Relaxed structures: SrGe2

One point defect at a time was put into SrGe2: Ge vacancy (site 3 of 3); Ar interstitial. The perfect cell has 24 atoms. Its lattice was held, and the atoms relaxed.

SrGe2 (Pnma), relaxed in PBEsol:
{"group": "Pnma", "cell": {"a": 8.697, "b": 6.447, "c": 11.041}, "sites": [["Ge", "4c", 0.0639, 0.75, 0.0937], ["Ge", "4c", 0.1952, 0.25, 0.4514], ["Ge", "8d", 0.191, 0.0518, 0.6507], ["Sr", "4c", 0.0157, 0.25, 0.192], ["Sr", "4c", 0.1526, 0.75, 0.4056]]}

A neutral Ge vacancy (site 3 of 3) in SrGe2 (Pnma), 24-atom cell, relaxed in PBEsol:
23
Lattice="0 -6.4468 0 -8.6973 0 0 0 0 -11.0412" pbc="T T T"
Ge -5.99 -1.558 -10.494
Sr -5.865 -4.784 -10.02
Ge -1.049 -5.374 -9.92
Ge -2.783 -3.638 -9.383
Sr -0.131 -1.784 -8.926
Sr -4.378 -1.573 -7.692
Ge -6.985 -6.115 -7.224
Ge -6.947 -3.533 -7.173
Ge -4.805 -4.84 -6.676
Sr -1.258 -4.835 -6.561
Ge -1.618 -1.573 -6.069
Ge -6.9 -4.851 -5.015
Sr -7.313 -1.607 -4.472
Ge -3.724 -1.586 -4.513
Ge -1.613 -2.878 -3.85
Ge -1.592 -0.317 -3.851
Sr -4.166 -4.785 -3.419
Sr -8.652 -4.79 -1.973
Ge -5.974 -2.845 -1.656
Ge -6.007 -0.278 -1.67
Ge -8.12 -1.558 -0.997
Sr -2.968 -1.473 -1.018
Ge -2.86 -4.69 -0.556

A neutral Ge vacancy (site 3 of 3) in SrGe2 (Pnma), 24-atom cell, relaxed in r2SCAN:
23
Lattice="0 -6.5487 0 -8.8218 0 0 0 0 -11.2506" pbc="T T T"
Ge -6.087 -1.583 -10.73
Sr -5.874 -4.857 -10.225
Ge -1.127 -5.471 -10.095
Ge -2.742 -3.64 -9.617
Sr -0.085 -1.749 -9.037
Sr -4.445 -1.639 -7.856
Ge -7.035 -6.189 -7.343
Ge -7.015 -3.634 -7.315
Ge -4.888 -4.929 -6.764
Sr -1.263 -4.904 -6.692
Ge -1.679 -1.588 -6.165
Ge -6.953 -4.925 -5.152
Sr -7.442 -1.633 -4.563
Ge -3.757 -1.618 -4.638
Ge -1.663 -2.897 -3.963
Ge -1.658 -0.346 -3.954
Sr -4.243 -4.857 -3.432
Sr -8.814 -4.873 -2.024
Ge -6.113 -2.868 -1.671
Ge -6.154 -0.32 -1.687
Sr -3.02 -1.502 -1.055
Ge -8.221 -1.604 -0.95
Ge -2.877 -4.765 -0.535

A neutral Ar interstitial in SrGe2 (Pnma), 24-atom cell, relaxed in PBEsol:
25
Lattice="0 -6.4468 0 -8.6973 0 0 0 0 -11.0412" pbc="T T T"
Ge -6.067 -1.528 -10.615
Sr -6.081 -4.744 -10.408
Ge -0.421 -4.794 -9.576
Ge -2.573 -6.134 -9.205
Ge -2.577 -3.434 -9.174
Sr -0.052 -1.59 -8.781
Ge -4.547 -4.792 -8.036
Sr -4.603 -1.525 -7.652
Ge -7.112 -5.987 -7.322
Ge -6.948 -3.558 -7.248
Sr -1.597 -4.792 -6.408
Ge -1.72 -1.563 -5.908
Ge -5.299 -4.987 -5.762
Sr -7.366 -1.492 -4.649
Ge -3.903 -1.541 -4.423
Ar -7.892 -4.71 -4.292
Ge -1.79 -2.796 -3.666
Ge -1.79 -0.278 -3.683
Sr -4.156 -4.745 -3.029
Ge -6.219 -2.772 -1.836
Ge -6.225 -0.277 -1.819
Sr -0.18 -4.761 -1.68
Ge -8.272 -1.54 -0.931
Sr -3.142 -1.542 -0.912
Ge -2.818 -4.764 -0.21
